Relaxed structures: Co2Ag2Cu3

Hydrostatic pressure was applied to Co2Ag2Cu3. The atoms and the lattice relaxed at each pressure.

Co2Ag2Cu3 (R3m), spin-polarized, relaxed in r2SCAN (VASP):
{"group": "R3m", "cell": {"a": 2.642, "c": 45.84}, "sites": [["Ag", "3a", 0, 0, 0.1448], ["Ag", "3a", 0, 0, 0.7119], ["Co", "3a", 0, 0, 0.2845], ["Co", "3a", 0, 0, 0.862], ["Cu", "3a", 0, 0, 0.4285], ["Cu", "3a", 0, 0, 0.5731], ["Cu", "3a", 0, 0, 0.9952]]}

Co2Ag2Cu3 (R3m), at 3 GPa, spin-polarized, relaxed in PBEsol (VASP):
{"group": "R3m", "cell": {"a": 2.611, "c": 44.579}, "sites": [["Ag", "3a", 0, 0, 0.2882], ["Ag", "3a", 0, 0, 0.8546], ["Co", "3a", 0, 0, 0.1378], ["Co", "3a", 0, 0, 0.7159], ["Cu", "3a", 0, 0, 0.0052], ["Cu", "3a", 0, 0, 0.4269], ["Cu", "3a", 0, 0, 0.5713]]}

Co2Ag2Cu3 (R3m), at 3 GPa, spin-polarized, relaxed in r2SCAN (VASP):
{"group": "R3m", "cell": {"a": 2.627, "c": 45.47}, "sites": [["Ag", "3a", 0, 0, 0.1448], ["Ag", "3a", 0, 0, 0.7119], ["Co", "3a", 0, 0, 0.2845], ["Co", "3a", 0, 0, 0.862], ["Cu", "3a", 0, 0, 0.4284], ["Cu", "3a", 0, 0, 0.5731], ["Cu", "3a", 0, 0, 0.9952]]}

Co2Ag2Cu3 (R3m), at 6 GPa, spin-polarized, relaxed in PBEsol (VASP):
{"group": "R3m", "cell": {"a": 2.597, "c": 44.297}, "sites": [["Ag", "3a", 0, 0, 0.1453], ["Ag", "3a", 0, 0, 0.7118], ["Co", "3a", 0, 0, 0.2841], ["Co", "3a", 0, 0, 0.8622], ["Cu", "3a", 0, 0, 0.4287], ["Cu", "3a", 0, 0, 0.573], ["Cu", "3a", 0, 0, 0.9948]]}

Co2Ag2Cu3 (R3m), at 6 GPa, spin-polarized, relaxed in r2SCAN (VASP):
{"group": "R3m", "cell": {"a": 2.613, "c": 45.134}, "sites": [["Ag", "3a", 0, 0, 0.1447], ["Ag", "3a", 0, 0, 0.712], ["Co", "3a", 0, 0, 0.2845], ["Co", "3a", 0, 0, 0.8619], ["Cu", "3a", 0, 0, 0.4284], ["Cu", "3a", 0, 0, 0.5731], ["Cu", "3a", 0, 0, 0.9953]]}

Co2Ag2Cu3 (R3m), at 9 GPa, spin-polarized, relaxed in PBEsol (VASP):
{"group": "R3m", "cell": {"a": 2.585, "c": 44.038}, "sites": [["Ag", "3a", 0, 0, 0.1453], ["Ag", "3a", 0, 0, 0.7118], ["Co", "3a", 0, 0, 0.2841], ["Co", "3a", 0, 0, 0.8621], ["Cu", "3a", 0, 0, 0.4287], ["Cu", "3a", 0, 0, 0.573], ["Cu", "3a", 0, 0, 0.9949]]}

Co2Ag2Cu3 (R3m), at 9 GPa, spin-polarized, relaxed in r2SCAN (VASP):
{"group": "R3m", "cell": {"a": 2.601, "c": 44.83}, "sites": [["Ag", "3a", 0, 0, 0.1447], ["Ag", "3a", 0, 0, 0.712], ["Co", "3a", 0, 0, 0.2845], ["Co", "3a", 0, 0, 0.8619], ["Cu", "3a", 0, 0, 0.4284], ["Cu", "3a", 0, 0, 0.5731], ["Cu", "3a", 0, 0, 0.9954]]}
